MnFePtCo (Imm2)

MnFePtCo was modelled from MnFePtNi (I-4m2; itself made from NiFe by substitution) by replacing Ni by Co.

How was it computed?
Our DFT code relaxed the cell in PBEsol, with our DFT code's soft PAW datasets, plane waves to 420 eV, Gaussian smearing of 0.1 eV. That geometry also served for MS-PBEl (VASP). A copy was also relaxed with the machine-learned potential MACE-MPA-0.

Computing times, on virtual CPUs of a shared AMD EPYC server
Method | k-points | One run
PBEsol (our DFT code) | 11×11×5 | 3 min on 1 CPU
MS-PBEl (VASP) | 11×11×5 | not given
MACE-MPA-0 | n/a | under 1 s on 1 CPU
PBEsol+DMFT (w2dynamics) | 14×14×14 | not given
One run is the wall time to compute the 8-atom cell from scratch, at fixed geometry with those k-points, plus any analysis of its bands, orbitals and charges, which differs between methods. DMFT's k-points and times are for primitive cells, which can have fewer atoms, and one run covers its bands and all the iterations of its loop.

The relaxed crystal lies within 0.1 Å of the higher symmetry I-4m2. In a test of crystals so near a higher symmetry, about one in twenty had stopped over 1 meV per atom short of its minimum. The formation energy's elemental references include antiferromagnetic fcc Mn. MS-PBEl is a meta-GGA “made simple”, meant for molecules on metals. The density of states is a broadened average over interpolated bands, and can be 20% or more from the value at the Fermi level itself. Bulk MnFePtCo was computed with one antiparallel order, which can lower its symmetry. At its relaxed geometry under PBEsol, the parallel order ends about 80 meV per magnetic atom higher, and no other order was tried.

Where are the atoms?
The crystal is orthorhombic (Imm2). Its 8-atom cell in extended XYZ format, in Å:
8
Lattice="0 3.5837 0 -3.6304 0 0 0 0 7.2899" pbc="T T T"
Mn 0 1.792 1.809
Mn -1.815 0 5.454
Fe 0 0 3.672
Fe -1.815 1.792 0.027
Co -1.815 0 1.803
Co 0 1.792 5.448
Pt 0 0 0.006
Pt -1.815 1.792 3.651

What is known of its stability?
At 0 K, PBEsol finds no imaginary vibration at the zone centre.

What does the calculation predict?
Formation energy (eV/atom): PBEsol gives −0.071, MACE-MPA-0 gives −0.121
Volume per atom (Å³): PBEsol gives 11.86, MACE-MPA-0 gives 12.96
Bulk modulus (GPa): PBEsol gives 188, MACE-MPA-0 gives 174
Density of states within 0.4 eV of E_F (states/eV per atom): PBEsol gives 1.33, MS-PBEl gives 0.93

It has no band gap in PBEsol, and the states at the Fermi level are mainly Fe d and Co d. The hybrid HSE06 in our DFT code has no result, as it relaxes the crystal to another structure. Dynamical mean-field theory (PBEsol+DMFT in w2dynamics; U = 7.3 eV and J = 0.88 eV on Co d; U = 6.6 eV and J = 0.82 eV on Fe d; U = 6 eV and J = 0.76 eV on Mn d) describes the paramagnet at 600 K. Such results depend on U and J. The paramagnet is a bad metal, in which d electrons of Mn scatter too strongly to form quasiparticles, so it has no mass enhancement. It has unscreened d moments of up to 2.6 μB.